Monoclinic HfZr3Ir4Sn4 from first principles

This crystal was derived from HfIrSn (P-62m) by relaxing it anew from a structure of space group Pnma, then replacing 75% of the Hf by Zr in an ordered pattern.

Method
VASP relaxed the cell in r2SCAN, with PBE PAW potentials (Zr_sv, Sn_d, Hf_pv, Ir), a 450 eV cutoff, Gaussian smearing of 0.1 eV. A copy was also relaxed with PBEsol (VASP).

Computing times, on virtual CPUs of a shared AMD EPYC server
Method | k-points | One run
r2SCAN (VASP) | 5×7×4 | 3.7 min on 8 CPUs
PBEsol (VASP) | 5×7×4 | 3.2 min on 4 CPUs
MS-PBEl (VASP) | 5×7×4 | 3.5 min on 8 CPUs
One run is the wall time to compute the 12-atom cell from scratch, at fixed geometry with those k-points, plus any analysis of its bands, orbitals and charges, which differs between methods.

The density of states is a broadened average over interpolated bands, and can be 20% or more from the value at the Fermi level itself.

Properties
Property | Method and value
Formation energy (eV/atom) | r2SCAN gives −0.658, PBEsol gives −0.622
Volume per atom (Å³) | r2SCAN gives 19.57, PBEsol gives 19.09
Density of states within 0.4 eV of E_F (states/eV per atom) | r2SCAN gives 0.47, PBEsol gives 0.50

It has no band gap in r2SCAN, and the states at the Fermi level are mainly Ir d and Zr d. The machine-learned potential SevenNet-l3i5 has no result, as it relaxes the crystal to another structure.

Structure
data_HfZr3Ir4Sn4
_symmetry_space_group_name_H-M 'Pm'
_symmetry_Int_Tables_number 6
_cell_length_a 6.973
_cell_length_b 4.279
_cell_length_c 7.871
_cell_angle_alpha 90
_cell_angle_beta 90.15
_cell_angle_gamma 90
loop_
_atom_site_label
_atom_site_fract_x
_atom_site_fract_y
_atom_site_fract_z
Sn1 0.7424 0 0.4035
Sn2 0.2557 0.5 0.5969
Sn3 0.7584 0.5 0.906
Sn4 0.2433 0 0.0945
Zr1 0.5175 0 0.7217
Zr2 0.4821 0.5 0.2787
Hf1 0.9844 0.5 0.2273
Zr3 0.0159 0 0.7768
Ir1 0.6274 0 0.0777
Ir2 0.3746 0.5 0.9228
Ir3 0.8728 0.5 0.5758
Ir4 0.1255 0 0.4184